Relaxed structures: Ga5As3Sb2

In Ga5As3Sb2, every Ga atom was replaced by Al or In. Each began in the structure of Ga5As3Sb2, and the atoms and the lattice relaxed within its symmetry.

In5As3Sb2 (C2), held on the lattice of Ga5As3Sb2, relaxed in PBE (VASP):
{"group": "C2", "cell": {"a": 13.244, "b": 5.94, "c": 9.368, "beta": 134.85}, "sites": [["As", "2b", 0, 0.4532, 0.5], ["As", "4c", 0.1041, 0.9497, 0.3129], ["In", "2a", 0, 0.1546, 0], ["In", "4c", 0.0911, 0.7021, 0.7874], ["In", "4c", 0.1957, 0.2201, 0.5891], ["Sb", "4c", 0.1952, 0.4493, 0.1022]]}
